Relaxed structures: LiNbS3

Films of LiNbS3 with (11-20) faces were cut to different thicknesses. Each has the bulk's composition, and bare surfaces. The in-plane lattice was held at the bulk's, and all atoms relaxed.

The (11-20) surface of LiNbS3 (R3c), 6.3 Å film, relaxed in PBE (VASP):
20
Lattice="9.2422 -0.008 0 -0.5959 6.7182 0 0 0 18.4903" pbc="T T F"
S 4.312 0.824 6.516
S 0.155 5.566 6.536
S 6.731 3.194 6.821
Nb 8.871 3.777 7.721
Nb 4.466 2.661 7.757
Li 6.491 0.508 7.908
Li 2.031 0.507 8.03
S 2.099 3.087 7.961
S 8.739 1.246 8.706
S 4.8 5.141 8.728
S 5.098 1.782 9.763
S 8.441 4.605 9.785
Li 1.733 3.867 10.46
S 1.801 6.446 10.529
Li 6.193 3.867 10.582
Nb 4.168 6.02 10.733
Nb 9.169 0.418 10.769
S 6.433 6.553 11.669
S 0.453 2.207 11.955
S 4.014 4.183 11.974

The (11-20) surface of LiNbS3 (R3c), 9.5 Å film, relaxed in PBE (VASP):
30
Lattice="9.2422 -0.008 0 -0.5959 6.7182 0 0 0 21.6517" pbc="T T F"
S 0.175 4.522 5.815
S 6.021 3.9 6.352
S 4.353 0.788 6.751
Li 6.057 6.557 7.126
Nb 8.159 3.529 7.274
Li 1.91 1.019 7.532
S 8.633 1.294 7.507
Nb 4.544 2.694 7.908
S 2.443 3.42 8.072
S 5.107 5.221 9.101
S 8.258 4.665 9.397
S 1.952 6.552 9.822
S 5.258 2.019 10.069
Li 1.88 3.973 10.478
Nb -0.128 6.415 10.818
Nb 4.493 6.411 10.834
Li 6.501 3.969 11.173
S 0.637 2.023 11.583
S 6.573 6.548 11.83
S 3.637 4.669 12.254
S 0.486 5.225 12.551
S 7.064 3.416 13.58
Nb -0.077 2.698 13.744
Li 6.531 1.015 14.119
S 4.012 1.298 14.145
Nb 3.538 3.533 14.378
Li 1.436 6.561 14.526
S 8.974 0.784 14.9
S 1.4 3.904 15.3
S 4.796 4.518 15.837

The (11-20) surface of LiNbS3 (R3c), 12.6 Å film, relaxed in PBE (VASP):
40
Lattice="9.2422 -0.008 0 -0.5959 6.7182 0 0 0 24.813" pbc="T T F"
S 4.28 0.878 6.505
S 0.087 5.501 6.49
S 6.763 3.117 6.788
Li 1.993 0.601 7.743
Nb 8.909 3.697 7.691
Li 6.533 0.529 7.811
Nb 4.517 2.705 7.755
S 2.129 3.126 7.985
S 8.741 1.125 8.739
S 4.921 5.194 8.766
S 5.19 1.82 9.747
S 8.405 4.529 9.731
S 1.829 6.464 10.044
Li 1.642 3.934 10.437
Nb 4.045 6.144 10.697
Nb 9.205 0.246 10.816
Li 6.192 3.907 10.792
S 6.465 6.523 11.674
S 0.543 2.169 11.918
S 3.808 4.25 11.955
S 4.106 0.891 12.858
S 0.245 5.528 12.895
S 6.763 3.164 13.139
Li 6.49 0.548 14.021
Nb 8.907 3.605 13.997
Nb 4.343 2.785 14.116
Li 1.94 0.575 14.376
S 2.127 3.105 14.769
S 8.703 1.17 15.082
S 4.892 5.179 15.066
S 5.219 1.835 16.047
S 8.443 4.484 16.074
S 1.831 6.485 16.828
Li 6.235 3.888 17.002
Nb 9.207 0.338 17.122
Li 1.695 3.96 17.07
Nb 4.219 6.064 17.058
S 6.465 6.476 18.025
S 0.385 2.142 18.323
S 3.982 4.237 18.308
